Relaxed structures: IrIn2O6

Films of IrIn2O6 with (001) faces were cut to different thicknesses. Each has the bulk's composition, and bare surfaces. The in-plane lattice was held at the bulk's, and all atoms relaxed.

IrIn2O6 (P42/mnm), spin-polarized, relaxed in PBEsol (doubtful):
{"group": "P4_2/mnm", "cell": {"a": 4.738, "c": 9.828}, "sites": [["In", "4e", 0, 0, 0.3325], ["Ir", "2a", 0, 0, 0], ["O", "4f", 0.2204, 0.7796, 0.5], ["O", "8j", 0.1859, 0.8141, 0.152]]}

The (001) surface of IrIn2O6 (P42/mnm), 4.9 Å film, spin-polarized, relaxed in r2SCAN:
9
Lattice="4.7444 0 0 0 4.7444 0 0 0 16.2927" pbc="T T F"
In 0 0 6.665
O 1.467 1.467 6.672
O 3.277 3.277 6.672
O 3.717 1.027 8.146
Ir 2.372 2.372 8.146
O 1.027 3.717 8.146
In 0 0 9.628
O 1.467 1.467 9.621
O 3.277 3.277 9.621

The (001) surface of IrIn2O6 (P42/mnm), 4.9 Å film, spin-polarized, relaxed in PBEsol (doubtful):
9
Lattice="4.7376 0 0 0 4.7376 0 0 0 16.2927" pbc="T T F"
In 0 0 6.647
O 1.473 1.473 6.65
O 3.265 3.265 6.65
O 3.69 1.048 8.146
Ir 2.369 2.369 8.146
O 1.048 3.69 8.146
In 0 0 9.645
O 1.473 1.473 9.643
O 3.265 3.265 9.643

The (001) surface of IrIn2O6 (P42/mnm), 9.8 Å film, spin-polarized, relaxed in r2SCAN:
18
Lattice="4.7444 0 0 0 4.7444 0 0 0 21.2066" pbc="T T F"
O 1.456 1.456 6.665
O 3.288 3.288 6.665
In 0 0 6.782
Ir 2.372 2.372 8.09
O 3.72 1.024 8.226
O 1.024 3.72 8.226
O 1.489 1.489 9.593
O 3.256 3.256 9.593
In 0 0 9.871
In 2.372 2.372 11.336
O 3.861 0.883 11.613
O 0.883 3.861 11.613
O 1.348 1.348 12.981
O 3.397 3.397 12.981
Ir 0 0 13.116
In 2.372 2.372 14.425
O 3.829 0.916 14.542
O 0.916 3.829 14.542

The (001) surface of IrIn2O6 (P42/mnm), 9.8 Å film, spin-polarized, relaxed in PBEsol (doubtful):
18
Lattice="4.7376 0 0 0 4.7376 0 0 0 21.2066" pbc="T T F"
O 1.471 1.471 6.593
O 3.267 3.267 6.593
In 0 0 6.743
Ir 2.369 2.369 8.081
O 3.686 1.052 8.212
O 1.052 3.686 8.212
O 1.471 1.471 9.579
O 3.266 3.266 9.579
In 0 0 9.891
In 2.369 2.369 11.316
O 3.84 0.897 11.627
O 0.897 3.84 11.627
O 1.317 1.317 12.994
O 3.421 3.421 12.994
Ir 0 0 13.126
In 2.369 2.369 14.464
O 3.839 0.898 14.613
O 0.898 3.839 14.613

The (001) surface of IrIn2O6 (P42/mnm), 14.7 Å film, spin-polarized, relaxed in r2SCAN:
27
Lattice="4.7444 0 0 0 4.7444 0 0 0 26.1204" pbc="T T F"
O 1.456 1.456 6.676
O 3.288 3.288 6.676
In 0 0 6.768
Ir 2.372 2.372 8.108
O 3.719 1.025 8.216
O 1.025 3.719 8.216
O 1.496 1.496 9.605
O 3.248 3.248 9.605
In 0 0 9.843
In 2.372 2.372 11.398
O 3.853 0.892 11.565
O 0.892 3.853 11.565
Ir 0 0 13.06
O 1.328 1.328 13.06
O 3.417 3.417 13.06
O 3.853 0.892 14.556
O 0.892 3.853 14.556
In 2.372 2.372 14.722
In 0 0 16.277
O 1.496 1.496 16.515
O 3.248 3.248 16.515
O 3.719 1.025 17.905
O 1.025 3.719 17.905
Ir 2.372 2.372 18.012
In 0 0 19.352
O 1.456 1.456 19.445
O 3.288 3.288 19.445

The (001) surface of IrIn2O6 (P42/mnm), 14.7 Å film, spin-polarized, relaxed in PBEsol (doubtful):
27
Lattice="4.7376 0 0 0 4.7376 0 0 0 26.1204" pbc="T T F"
O 1.471 1.471 6.598
O 3.266 3.266 6.598
In 0 0 6.722
Ir 2.369 2.369 8.095
O 3.687 1.051 8.198
O 1.051 3.687 8.198
O 1.481 1.481 9.592
O 3.256 3.256 9.592
In 0 0 9.843
In 2.369 2.369 11.385
O 3.849 0.888 11.572
O 0.888 3.849 11.572
Ir 0 0 13.06
O 1.326 1.326 13.06
O 3.412 3.412 13.06
O 3.849 0.888 14.548
O 0.888 3.849 14.548
In 2.369 2.369 14.735
In 0 0 16.278
O 1.481 1.481 16.529
O 3.256 3.256 16.529
O 3.687 1.051 17.922
O 1.051 3.687 17.922
Ir 2.369 2.369 18.026
In 0 0 19.399
O 1.471 1.471 19.522
O 3.266 3.266 19.522

The (001) surface of IrIn2O6 (P42/mnm), 19.7 Å film, spin-polarized, relaxed in r2SCAN:
36
Lattice="4.7444 0 0 0 4.7444 0 0 0 31.0343" pbc="T T F"
O 1.456 1.456 6.679
O 3.288 3.288 6.679
In 0 0 6.775
Ir 2.372 2.372 8.111
O 3.719 1.025 8.222
O 1.025 3.719 8.222
O 1.495 1.495 9.607
O 3.249 3.249 9.607
In 0 0 9.854
In 2.372 2.372 11.394
O 3.852 0.892 11.576
O 0.892 3.852 11.576
Ir 0 0 13.078
O 1.325 1.325 13.056
O 3.419 3.419 13.056
O 3.86 0.885 14.569
O 0.885 3.86 14.569
In 2.372 2.372 14.698
In 0 0 16.336
O 1.488 1.488 16.465
O 3.257 3.257 16.465
O 3.698 1.047 17.979
Ir 2.372 2.372 17.956
O 1.047 3.698 17.979
O 1.48 1.48 19.458
O 3.265 3.265 19.458
In 0 0 19.641
In 2.372 2.372 21.18
O 3.867 0.877 21.427
O 0.877 3.867 21.427
O 1.347 1.347 22.812
O 3.398 3.398 22.812
Ir 0 0 22.923
In 2.372 2.372 24.259
O 3.829 0.916 24.355
O 0.916 3.829 24.355

The (001) surface of IrIn2O6 (P42/mnm), 19.7 Å film, spin-polarized, relaxed in PBEsol (doubtful):
36
Lattice="4.7376 0 0 0 4.7376 0 0 0 31.0343" pbc="T T F"
O 1.471 1.471 6.598
O 3.267 3.267 6.598
In 0 0 6.725
Ir 2.369 2.369 8.093
O 3.686 1.051 8.2
O 1.051 3.686 8.2
O 1.48 1.48 9.589
O 3.257 3.257 9.589
In 0 0 9.851
In 2.369 2.369 11.376
O 3.849 0.889 11.58
O 0.889 3.849 11.58
Ir 0 0 13.076
O 1.325 1.325 13.051
O 3.413 3.413 13.051
O 3.858 0.88 14.563
O 0.88 3.858 14.563
In 2.369 2.369 14.691
In 0 0 16.343
O 1.489 1.489 16.471
O 3.248 3.248 16.471
O 3.694 1.044 17.983
Ir 2.369 2.369 17.959
O 1.044 3.694 17.983
O 1.48 1.48 19.454
O 3.258 3.258 19.454
In 0 0 19.659
In 2.369 2.369 21.183
O 3.849 0.889 21.445
O 0.889 3.849 21.445
O 1.318 1.318 22.834
O 3.42 3.42 22.834
Ir 0 0 22.942
In 2.369 2.369 24.309
O 3.84 0.898 24.436
O 0.898 3.84 24.436
